Crystal record: CeSeBr (P4/nmm)

This crystal was built from CeTeCl (P4/nmm) by replacing Te by Se, then replacing Cl by Br.

Method
GPAW relaxed the cell in PBEsol, with GPAW's PBE PAW data sets, plane waves to 500 eV, Gaussian smearing of 0.1 eV. That geometry also served for PBEsol+U (VASP; U = 4.5 eV on Ce f). A copy was also relaxed with the machine-learned potential SevenNet-l3i5 and r2SCAN (VASP).

Computing times, on virtual CPUs of a shared Intel Xeon server
Method | k-points | One run
PBEsol (GPAW) | 9×9×5 | 2.8 min on 8 CPUs
PBEsol+U (VASP) | 9×9×5 | not given
r2SCAN (VASP) | 9×9×5 | not given
SevenNet-l3i5 | n/a | under 1 s on 1 CPU
One run is the wall time to compute the 6-atom cell from scratch, at fixed geometry with those k-points, plus any analysis of its bands, orbitals and charges, which differs between methods.

The formation energy's elemental references include the Br2 molecule. The density of states is a broadened average over interpolated bands, and can be 20% or more from the value at the Fermi level itself. The spins were started parallel, and another order may lie lower.

Structure
The crystal is tetragonal, P4/nmm (No. 129, origin choice 1), with a = 4.401 Å, c = 7.831 Å. Its sites are Br 2a (0, 0, 0); Se 2c (0, 1/2, 0.357); Ce 2c (1/2, 0, 0.273).

Properties
Formation energy (eV/atom): PBEsol gives −1.741, SevenNet-l3i5 gives −1.752, r2SCAN gives −2.087
Spin moment per atom (μB): PBEsol gives 0.32, PBEsol+U gives 0.33, r2SCAN gives 0.33
Volume per atom (Å³): PBEsol gives 25.28, SevenNet-l3i5 gives 26.81, r2SCAN gives 26.95
Bulk modulus (GPa): SevenNet-l3i5 gives 54
Density of states within 0.4 eV of E_F (states/eV per atom): PBEsol+U gives 0.93, r2SCAN gives 0.98

It has no band gap in PBEsol. BEEF-vdW in the program VASP disagrees on the density of states within 0.4 eV of E_F, giving 1.57 states/eV per atom. The hybrid HSE06 in the program VASP has no result, as it failed a test of convergence.

Stability
At 0 K, SevenNet-l3i5 finds no imaginary vibration in a supercell of 24 atoms.